Relaxed structures: RhCo3Al4

In RhCo3Al4, one Rh atom in 4 was replaced by Ni or Ru. All runs used one cell of 32 atoms, in which the atoms and the lattice relaxed.

RhCo3Al4 (P4/mmm), relaxed in BEEF-vdW (VASP):
{"group": "P4/mmm", "cell": {"a": 2.902, "c": 11.555}, "sites": [["Al", "2h", 0.5, 0.5, 0.1219], ["Al", "2h", 0.5, 0.5, 0.3649], ["Co", "1a", 0, 0, 0], ["Co", "2g", 0, 0, 0.2441], ["Rh", "1b", 0, 0, 0.5]]}

Ni substituting for Rh in RhCo3Al4 (P4/mmm), 1 in 4, spin-polarized, relaxed in r2SCAN (VASP) (doubtful):
{"group": "I4/mmm", "cell": {"a": 5.755, "c": 22.699}, "sites": [["Al", "16m", 0.2485, 0.2485, 0.0675], ["Al", "16m", 0.2498, 0.2498, 0.3111], ["Co", "4d", 0, 0.5, 0.25], ["Co", "4e", 0, 0, 0.1272], ["Co", "4e", 0, 0, 0.25], ["Co", "4e", 0, 0, 0.3724], ["Co", "8g", 0, 0.5, 0.1273], ["Ni", "2a", 0, 0, 0], ["Rh", "2b", 0, 0, 0.5], ["Rh", "4c", 0, 0.5, 0]]}

Ni substituting for Rh in RhCo3Al4 (P4/mmm), 1 in 4, spin-polarized, relaxed in PBEsol (VASP):
{"group": "I4/mmm", "cell": {"a": 5.711, "c": 22.882}, "sites": [["Al", "16m", 0.2478, 0.2478, 0.0671], ["Al", "16m", 0.2498, 0.2498, 0.3112], ["Co", "4d", 0, 0.5, 0.25], ["Co", "4e", 0, 0, 0.1279], ["Co", "4e", 0, 0, 0.2502], ["Co", "4e", 0, 0, 0.3727], ["Co", "8g", 0, 0.5, 0.1273], ["Ni", "2a", 0, 0, 0], ["Rh", "2b", 0, 0, 0.5], ["Rh", "4c", 0, 0.5, 0]]}

Ni substituting for Rh in RhCo3Al4 (P4/mmm), 1 in 4, spin-polarized, relaxed in BEEF-vdW (VASP) (doubtful):
{"group": "I4/mmm", "cell": {"a": 5.795, "c": 23.058}, "sites": [["Al", "16m", 0.2481, 0.2481, 0.0673], ["Al", "16m", 0.2498, 0.2498, 0.3112], ["Co", "4d", 0, 0.5, 0.25], ["Co", "4e", 0, 0, 0.1275], ["Co", "4e", 0, 0, 0.2501], ["Co", "4e", 0, 0, 0.3726], ["Co", "8g", 0, 0.5, 0.1273], ["Ni", "2a", 0, 0, 0], ["Rh", "2b", 0, 0, 0.5], ["Rh", "4c", 0, 0.5, 0]]}

Ru substituting for Rh in RhCo3Al4 (P4/mmm), 1 in 4, relaxed in r2SCAN (VASP):
{"group": "I4/mmm", "cell": {"a": 5.74, "c": 22.848}, "sites": [["Al", "16m", 0.2479, 0.2479, 0.0666], ["Al", "16m", 0.2497, 0.2497, 0.3112], ["Co", "4d", 0, 0.5, 0.25], ["Co", "4e", 0, 0, 0.1288], ["Co", "4e", 0, 0, 0.2501], ["Co", "4e", 0, 0, 0.3726], ["Co", "8g", 0, 0.5, 0.1282], ["Rh", "2b", 0, 0, 0.5], ["Rh", "4c", 0, 0.5, 0], ["Ru", "2a", 0, 0, 0]]}

Ru substituting for Rh in RhCo3Al4 (P4/mmm), 1 in 4, relaxed in PBEsol (VASP):
{"group": "I4/mmm", "cell": {"a": 5.739, "c": 22.836}, "sites": [["Al", "16m", 0.248, 0.248, 0.0667], ["Al", "16m", 0.2497, 0.2497, 0.3111], ["Co", "4d", 0, 0.5, 0.25], ["Co", "4e", 0, 0, 0.1288], ["Co", "4e", 0, 0, 0.25], ["Co", "4e", 0, 0, 0.3727], ["Co", "8g", 0, 0.5, 0.1281], ["Rh", "2b", 0, 0, 0.5], ["Rh", "4c", 0, 0.5, 0], ["Ru", "2a", 0, 0, 0]]}

Ru substituting for Rh in RhCo3Al4 (P4/mmm), 1 in 4, relaxed in BEEF-vdW (VASP):
{"group": "I4/mmm", "cell": {"a": 5.805, "c": 23.106}, "sites": [["Al", "16m", 0.2479, 0.2479, 0.0667], ["Al", "16m", 0.2496, 0.2496, 0.3111], ["Co", "4d", 0, 0.5, 0.25], ["Co", "4e", 0, 0, 0.1288], ["Co", "4e", 0, 0, 0.25], ["Co", "4e", 0, 0, 0.3727], ["Co", "8g", 0, 0.5, 0.1281], ["Rh", "2b", 0, 0, 0.5], ["Rh", "4c", 0, 0.5, 0], ["Ru", "2a", 0, 0, 0]]}
